Relaxed structures: CuInSe2

In CuInSe2, every Cu atom was replaced by Li, K or Ag. Each began in the structure of CuInSe2, and the atoms and the lattice relaxed within its symmetry.

KInSe2 (I-42d), unstable to distortion according to a learned potential, relaxed in PBEsol (GPAW):
{"group": "I-42d", "cell": {"a": 7.505, "c": 9.016}, "sites": [["In", "4b", 0, 0, 0.5], ["K", "4a", 0, 0, 0], ["Se", "8d", 0.1825, 0.25, 0.625]]}
